Relaxed structures: HfNb6C2N5

In HfNb6C2N5, every Hf atom was replaced by Ti or Zr. Each began in the structure of HfNb6C2N5, and the atoms and the lattice relaxed within its symmetry.

HfNb6C2N5 (Imm2), unstable to distortion according to a learned potential, relaxed in TM (VASP):
{"group": "Imm2", "cell": {"a": 3.143, "b": 4.414, "c": 22.125}, "sites": [["C", "2a", 0, 0, 0.1406], ["C", "2a", 0, 0, 0.7136], ["Hf", "2b", 0, 0.5, 0.2851], ["N", "2a", 0, 0, 0.2884], ["N", "2a", 0, 0, 0.4327], ["N", "2a", 0, 0, 0.5709], ["N", "2a", 0, 0, 0.8556], ["N", "2a", 0, 0, 0.9976], ["Nb", "2b", 0, 0.5, 0.0013], ["Nb", "2b", 0, 0.5, 0.1445], ["Nb", "2b", 0, 0.5, 0.4254], ["Nb", "2b", 0, 0.5, 0.5713], ["Nb", "2b", 0, 0.5, 0.7091], ["Nb", "2b", 0, 0.5, 0.8639]]}

HfNb6C2N5 (Imm2), unstable to distortion according to a learned potential, relaxed in HSE06 (our DFT code):
{"group": "Imm2", "cell": {"a": 3.133, "b": 4.39, "c": 22.122}, "sites": [["C", "2a", 0, 0, 0.1402], ["C", "2a", 0, 0, 0.7132], ["Hf", "2b", 0, 0.5, 0.2852], ["N", "2a", 0, 0, 0.2888], ["N", "2a", 0, 0, 0.4336], ["N", "2a", 0, 0, 0.571], ["N", "2a", 0, 0, 0.8557], ["N", "2a", 0, 0, 0.9973], ["Nb", "2b", 0, 0.5, 0.0018], ["Nb", "2b", 0, 0.5, 0.1444], ["Nb", "2b", 0, 0.5, 0.4247], ["Nb", "2b", 0, 0.5, 0.5707], ["Nb", "2b", 0, 0.5, 0.7081], ["Nb", "2b", 0, 0.5, 0.8654]]}

TiNb6C2N5 (Imm2), unstable to distortion according to a learned potential, relaxed in PBEsol (our DFT code):
{"group": "Imm2", "cell": {"a": 3.096, "b": 4.371, "c": 21.719}, "sites": [["C", "2a", 0, 0, 0.1426], ["C", "2a", 0, 0, 0.7172], ["N", "2a", 0, 0, 0.2878], ["N", "2a", 0, 0, 0.43], ["N", "2a", 0, 0, 0.5718], ["N", "2a", 0, 0, 0.8531], ["N", "2a", 0, 0, 0.9971], ["Nb", "2b", 0, 0.5, 0.0005], ["Nb", "2b", 0, 0.5, 0.1459], ["Nb", "2b", 0, 0.5, 0.4247], ["Nb", "2b", 0, 0.5, 0.5714], ["Nb", "2b", 0, 0.5, 0.7141], ["Nb", "2b", 0, 0.5, 0.859], ["Ti", "2b", 0, 0.5, 0.2849]]}

TiNb6C2N5 (Imm2), unstable to distortion according to a learned potential, relaxed in TM (VASP):
{"group": "Imm2", "cell": {"a": 3.11, "b": 4.39, "c": 21.861}, "sites": [["C", "2a", 0, 0, 0.1425], ["C", "2a", 0, 0, 0.7172], ["N", "2a", 0, 0, 0.2879], ["N", "2a", 0, 0, 0.4305], ["N", "2a", 0, 0, 0.572], ["N", "2a", 0, 0, 0.8526], ["N", "2a", 0, 0, 0.997], ["Nb", "2b", 0, 0.5, 0.0005], ["Nb", "2b", 0, 0.5, 0.1465], ["Nb", "2b", 0, 0.5, 0.424], ["Nb", "2b", 0, 0.5, 0.5719], ["Nb", "2b", 0, 0.5, 0.7131], ["Nb", "2b", 0, 0.5, 0.8601], ["Ti", "2b", 0, 0.5, 0.2843]]}

TiNb6C2N5 (Imm2), unstable to distortion according to a learned potential, relaxed in HSE06 (our DFT code):
{"group": "Imm2", "cell": {"a": 3.097, "b": 4.361, "c": 21.799}, "sites": [["C", "2a", 0, 0, 0.1422], ["C", "2a", 0, 0, 0.7176], ["N", "2a", 0, 0, 0.2882], ["N", "2a", 0, 0, 0.4314], ["N", "2a", 0, 0, 0.5724], ["N", "2a", 0, 0, 0.8518], ["N", "2a", 0, 0, 0.9962], ["Nb", "2b", 0, 0.5, 0.0009], ["Nb", "2b", 0, 0.5, 0.1469], ["Nb", "2b", 0, 0.5, 0.4226], ["Nb", "2b", 0, 0.5, 0.5715], ["Nb", "2b", 0, 0.5, 0.7125], ["Nb", "2b", 0, 0.5, 0.8616], ["Ti", "2b", 0, 0.5, 0.2843]]}

ZrNb6C2N5 (Imm2), unstable to distortion according to a learned potential, relaxed in PBEsol (our DFT code):
{"group": "Imm2", "cell": {"a": 3.137, "b": 4.411, "c": 21.985}, "sites": [["C", "2a", 0, 0, 0.141], ["C", "2a", 0, 0, 0.7122], ["N", "2a", 0, 0, 0.288], ["N", "2a", 0, 0, 0.4309], ["N", "2a", 0, 0, 0.5695], ["N", "2a", 0, 0, 0.8591], ["N", "2a", 0, 0, 0.999], ["Nb", "2b", 0, 0.5, 0.1434], ["Nb", "2b", 0, 0.5, 0.4279], ["Nb", "2b", 0, 0.5, 0.5715], ["Nb", "2b", 0, 0.5, 0.7099], ["Nb", "2b", 0, 0.5, 0.8623], ["Nb", "2b", 0, 0.5, 0.9995], ["Zr", "2b", 0, 0.5, 0.2859]]}

ZrNb6C2N5 (Imm2), unstable to distortion according to a learned potential, relaxed in TM (VASP):
{"group": "Imm2", "cell": {"a": 3.151, "b": 4.43, "c": 22.12}, "sites": [["C", "2a", 0, 0, 0.1408], ["C", "2a", 0, 0, 0.7122], ["N", "2a", 0, 0, 0.2881], ["N", "2a", 0, 0, 0.4315], ["N", "2a", 0, 0, 0.5698], ["N", "2a", 0, 0, 0.8584], ["N", "2a", 0, 0, 0.9988], ["Nb", "2b", 0, 0.5, 0.1438], ["Nb", "2b", 0, 0.5, 0.4272], ["Nb", "2b", 0, 0.5, 0.5718], ["Nb", "2b", 0, 0.5, 0.7092], ["Nb", "2b", 0, 0.5, 0.8631], ["Nb", "2b", 0, 0.5, 0.9998], ["Zr", "2b", 0, 0.5, 0.2854]]}

ZrNb6C2N5 (Imm2), unstable to distortion according to a learned potential, relaxed in HSE06 (our DFT code):
{"group": "Imm2", "cell": {"a": 3.139, "b": 4.4, "c": 22.099}, "sites": [["C", "2a", 0, 0, 0.1403], ["C", "2a", 0, 0, 0.7123], ["N", "2a", 0, 0, 0.2886], ["N", "2a", 0, 0, 0.433], ["N", "2a", 0, 0, 0.5704], ["N", "2a", 0, 0, 0.8575], ["N", "2a", 0, 0, 0.9977], ["Nb", "2b", 0, 0.5, 0.001], ["Nb", "2b", 0, 0.5, 0.1441], ["Nb", "2b", 0, 0.5, 0.4255], ["Nb", "2b", 0, 0.5, 0.5708], ["Nb", "2b", 0, 0.5, 0.7083], ["Nb", "2b", 0, 0.5, 0.8648], ["Zr", "2b", 0, 0.5, 0.2855]]}
